Relaxed structures: GeBi2Te4

In GeBi2Te4, every Bi atom was replaced by Sc, Ga or Sb. Each began in the structure of GeBi2Te4, and the atoms and the lattice relaxed within its symmetry.

GeSc2Te4 (I-4m2), relaxed in PBEsol (VASP):
{"group": "I-4m2", "cell": {"a": 5.826, "c": 11.537}, "sites": [["Ge", "2a", 0, 0, 0], ["Sc", "2b", 0, 0, 0.5], ["Sc", "2d", 0, 0.5, 0.75], ["Te", "4e", 0, 0, 0.2528], ["Te", "4f", 0, 0.5, 0.0019]]}
